Crystal record: Ag3TeS3 (P21/m)

The starting structure is a calculated one from the Alexandria database (agm003543001).

Method
r2SCAN: meta-GGA DFT (our DFT code), gave the structure
HSE06: hybrid DFT (our DFT code), at the r2SCAN geometry
PBEsol: plane-wave DFT (our DFT code), relaxed for itself
PET-OMat-S: machine-learned potential, relaxed for itself

Computing times, on virtual CPUs of a shared AMD EPYC server
Method | k-points | One run
r2SCAN (our DFT code) | 4×6×4 | 2 min on 1 CPU
r2SCAN (GPAW) | 4×6×4 | not given
PBEsol (our DFT code) | 4×6×4 | 82 s on 1 CPU
r2SCAN+SOC (our DFT code) | 4×6×4 | 75 s on 6 CPUs
MS-B86bl (VASP) | 4×6×4 | not given
HSE06 (our DFT code) | 4×6×4 | 69 s on 8 CPUs
HSEsol (our DFT code) | 4×6×4 | 67 s on 8 CPUs
PET-OMat-S | n/a | under 1 s on 1 CPU
One run is the wall time to compute the 14-atom cell from scratch, at fixed geometry with those k-points, plus any analysis of its bands, orbitals and charges, which differs between methods.

The formation energy's elemental references include the S8 molecule. HSE06 tends to make a metal's bands too wide and its moments too large, so a GGA is often nearer to measurement. The density of states is a broadened average over interpolated bands, and can be 20% or more from the value at the Fermi level itself.

Structure
The crystal is monoclinic (P21/m). Its primitive cell in fractional coordinates:
a, b, c = 8.083, 4.871, 8.353 Å; α, β, γ = 90°, 98.09°, 90°
S 0.3961 0.75 0.8189
S 0.6039 0.25 0.1811
S 0.8452 0.75 0.8654
S 0.1548 0.25 0.1346
S 0.8793 0.75 0.4101
S 0.1207 0.25 0.5899
Ag 0.0556 0.75 0.174
Ag 0.9444 0.25 0.826
Ag 0.1447 0.75 0.6049
Ag 0.8553 0.25 0.3951
Ag 0.6651 0.75 0.1025
Ag 0.3349 0.25 0.8975
Te 0.614 0.75 0.636
Te 0.386 0.25 0.364

Stability
At 0 K, PBEsol finds a vibration that is very soft or unstable.

Properties
Property | r2SCAN | HSE06 | PBEsol | PET-OMat-S
Formation energy (eV/atom) | −0.029 | n/a | 0.030 | 0.029
Volume per atom (Å³) | 23.26 | n/a | 22.01 | 23.86
Bulk modulus (GPa) | n/a | n/a | n/a | 29
Density of states within 0.4 eV of E_F (states/eV per atom) | 0.22 | 0.18 | 0.24 | n/a

It has no band gap in r2SCAN, and the states at the Fermi level are mainly S p and Te p. It has none in HSE06 or HSEsol either.